Relaxed structures: NbSn2S5Se

In NbSn2S5Se, every Nb atom was replaced by Hf or Ta. Each began in the structure of NbSn2S5Se, and the atoms and the lattice relaxed within its symmetry.

NbSn2S5Se (P3m1), relaxed in r2SCAN+D3(BJ) (VASP):
{"group": "P3m1", "cell": {"a": 3.598, "c": 17.838}, "sites": [["Nb", "1b", "1/3", "2/3", 0.0008], ["S", "1a", 0, 0, 0.2427], ["S", "1a", 0, 0, 0.921], ["S", "1c", "2/3", "1/3", 0.0807], ["S", "1c", "2/3", "1/3", 0.409], ["S", "1c", "2/3", "1/3", 0.7597], ["Se", "1a", 0, 0, 0.5841], ["Sn", "1b", "1/3", "2/3", 0.3257], ["Sn", "1b", "1/3", "2/3", 0.6762]]}

NbSn2S5Se (P3m1), relaxed in PBE+D3(BJ) (VASP):
{"group": "P3m1", "cell": {"a": 3.586, "c": 17.416}, "sites": [["Nb", "1b", "1/3", "2/3", 0.0008], ["S", "1a", 0, 0, 0.2386], ["S", "1a", 0, 0, 0.9184], ["S", "1c", "2/3", "1/3", 0.0832], ["S", "1c", "2/3", "1/3", 0.4118], ["S", "1c", "2/3", "1/3", 0.7639], ["Se", "1a", 0, 0, 0.5811], ["Sn", "1b", "1/3", "2/3", 0.3251], ["Sn", "1b", "1/3", "2/3", 0.6771]]}

TaSn2S5Se (P3m1), relaxed in PBE+D3(BJ) (VASP):
{"group": "P3m1", "cell": {"a": 3.584, "c": 17.511}, "sites": [["S", "1a", 0, 0, 0.2398], ["S", "1a", 0, 0, 0.9192], ["S", "1c", "2/3", "1/3", 0.0826], ["S", "1c", "2/3", "1/3", 0.4121], ["S", "1c", "2/3", "1/3", 0.7627], ["Se", "1a", 0, 0, 0.5808], ["Sn", "1b", "1/3", "2/3", 0.3258], ["Sn", "1b", "1/3", "2/3", 0.6762], ["Ta", "1b", "1/3", "2/3", 0.0009]]}
